Relaxed structures: Ba2Zn7Al

In Ba2Zn7Al, every Al atom was replaced by Cd, In or Sn. Each began in the structure of Ba2Zn7Al, and the atoms and the lattice relaxed within its symmetry.

Ba2Zn7Al (P-4m2), relaxed in r2SCAN (VASP):
{"group": "P-4m2", "cell": {"a": 4.443, "c": 11.204}, "sites": [["Al", "1d", 0, 0, 0.5], ["Ba", "2g", 0, 0.5, 0.2467], ["Zn", "1a", 0, 0, 0], ["Zn", "1b", 0.5, 0.5, 0], ["Zn", "1c", 0.5, 0.5, 0.5], ["Zn", "2g", 0, 0.5, 0.6259], ["Zn", "2g", 0, 0.5, 0.8819]]}

Ba2Zn7Al (P-4m2), relaxed in PBEsol (VASP):
{"group": "P-4m2", "cell": {"a": 4.405, "c": 10.96}, "sites": [["Al", "1d", 0, 0, 0.5], ["Ba", "2g", 0, 0.5, 0.2461], ["Zn", "1a", 0, 0, 0], ["Zn", "1b", 0.5, 0.5, 0], ["Zn", "1c", 0.5, 0.5, 0.5], ["Zn", "2g", 0, 0.5, 0.6298], ["Zn", "2g", 0, 0.5, 0.8782]]}

Ba2Zn7Cd (P-4m2), relaxed in PBEsol (VASP):
{"group": "P-4m2", "cell": {"a": 4.478, "c": 10.916}, "sites": [["Ba", "2g", 0, 0.5, 0.2401], ["Cd", "1d", 0, 0, 0.5], ["Zn", "1a", 0, 0, 0], ["Zn", "1b", 0.5, 0.5, 0], ["Zn", "1c", 0.5, 0.5, 0.5], ["Zn", "2g", 0, 0.5, 0.6391], ["Zn", "2g", 0, 0.5, 0.8831]]}

Ba2Zn7In (P-4m2), relaxed in PBEsol (VASP):
{"group": "P-4m2", "cell": {"a": 4.5, "c": 10.863}, "sites": [["Ba", "2g", 0, 0.5, 0.2402], ["In", "1d", 0, 0, 0.5], ["Zn", "1a", 0, 0, 0], ["Zn", "1b", 0.5, 0.5, 0], ["Zn", "1c", 0.5, 0.5, 0.5], ["Zn", "2g", 0, 0.5, 0.6408], ["Zn", "2g", 0, 0.5, 0.8836]]}

Ba2Zn7Sn (P-4m2), relaxed in PBEsol (VASP):
{"group": "P-4m2", "cell": {"a": 4.52, "c": 10.73}, "sites": [["Ba", "2g", 0, 0.5, 0.2404], ["Sn", "1d", 0, 0, 0.5], ["Zn", "1a", 0, 0, 0], ["Zn", "1b", 0.5, 0.5, 0], ["Zn", "1c", 0.5, 0.5, 0.5], ["Zn", "2g", 0, 0.5, 0.6421], ["Zn", "2g", 0, 0.5, 0.8843]]}

Ba2Zn7Sn (P-4m2), held on the lattice of Ba2Zn7Al, relaxed in r2SCAN (VASP):
{"group": "P-4m2", "cell": {"a": 4.443, "c": 11.206}, "sites": [["Ba", "2g", 0, 0.5, 0.2423], ["Sn", "1d", 0, 0, 0.5], ["Zn", "1a", 0, 0, 0], ["Zn", "1b", 0.5, 0.5, 0], ["Zn", "1c", 0.5, 0.5, 0.5], ["Zn", "2g", 0, 0.5, 0.6407], ["Zn", "2g", 0, 0.5, 0.8818]]}

Ba2Zn7Sn (P-4m2), held on the lattice of Ba2Zn7Al, relaxed in PBEsol (VASP):
{"group": "P-4m2", "cell": {"a": 4.405, "c": 10.959}, "sites": [["Ba", "2g", 0, 0.5, 0.241], ["Sn", "1d", 0, 0, 0.5], ["Zn", "1a", 0, 0, 0], ["Zn", "1b", 0.5, 0.5, 0], ["Zn", "1c", 0.5, 0.5, 0.5], ["Zn", "2g", 0, 0.5, 0.6426], ["Zn", "2g", 0, 0.5, 0.8808]]}
